Relaxed structures: Na3AuH4O4

In Na3AuH4O4, every Na atom was replaced by Li or K. Each began in the structure of Na3AuH4O4, and the atoms and the lattice relaxed within its symmetry.

Na3AuH4O4 (Cm), unstable to distortion according to a learned potential, relaxed in PBEsol (VASP):
{"group": "Cm", "cell": {"a": 10.992, "b": 6.584, "c": 3.562, "beta": 108.47}, "sites": [["Au", "2a", 0.0078, 0, 0.6485], ["H", "2a", 0.2216, 0, 0.8338], ["H", "2a", 0.337, 0.5, 0.9661], ["H", "4b", 0.4263, 0.1964, 0.053], ["Na", "2a", 0.0276, 0.5, 0.6634], ["Na", "4b", 0.2346, 0.2632, 0.3629], ["O", "2a", 0.2426, 0.5, 0.8742], ["O", "2a", 0.3154, 0, 0.8722], ["O", "4b", 0.013, 0.2371, 0.1549]]}
